Computed properties of Mg2SnSiAs4 (I-42m)

This crystal was modelled from Zn2SnSiAs4 (I-42m) by replacing Zn by Mg.

We optimised the atoms and lattice with plane-wave r2SCAN in VASP, keeping the symmetry. We then ran the hybrid HSE06 (VASP) on the result. For comparison we relaxed it with PBEsol (GPAW) and the machine-learned potential PET-MAD-S 1.6.

Computing times, on virtual CPUs of a shared Intel Xeon server
Method | k-points | One run
r2SCAN (VASP) | 9×9×9 | not given
r2SCAN (GPAW) | 9×9×9 | 15 min on 8 CPUs
PBEsol (GPAW) | 9×9×9 | 3.3 min on 8 CPUs
TASK (GPAW) | 9×9×9 | 12 min on 8 CPUs
HSE06 (VASP) | 8×8×8 | not given
PET-MAD-S 1.6 | n/a | under 1 s on 1 CPU
One run is the wall time to compute the 8-atom cell from scratch, at fixed geometry with those k-points, plus any analysis of its bands, orbitals and charges, which differs between methods. HSE06 (VASP) takes its exact exchange from every second k-point along each axis.

Tetragonal, I-42m (No. 121), with a = 5.769 Å, c = 12.163 Å
Si 2b (0, 0, 1/2)
Mg 4d (0, 1/2, 1/4)
As 8i (0.272, 0.272, 0.1206)
Sn 2a (0, 0, 0)

Mg has 4 As at 2.58 Å; Si has 4 As at 2.37 Å; Sn has 4 As at 2.66 Å.

Property | Method and value
Band gap (eV) | r2SCAN gives 0.38, HSE06 gives 0.79, PBEsol gives 0.00
Formation energy (eV/atom) | r2SCAN gives −0.382, PBEsol gives −0.236, PET-MAD-S 1.6 gives −0.374
Volume per atom (Å³) | r2SCAN gives 25.30, PBEsol gives 25.26, PET-MAD-S 1.6 gives 25.51
Bulk modulus (GPa) | PET-MAD-S 1.6 gives 56
Harmonic-mean electron mass (m_e) | r2SCAN gives 0.083
Harmonic-mean hole mass (m_e) | r2SCAN gives 0.62

In r2SCAN the gap is indirect; the valence edge is mainly As p; the conduction edge is mainly As s, Sn s and As p.

At 0 K, PET-MAD-S 1.6 finds no imaginary vibration in a supercell of 64 atoms.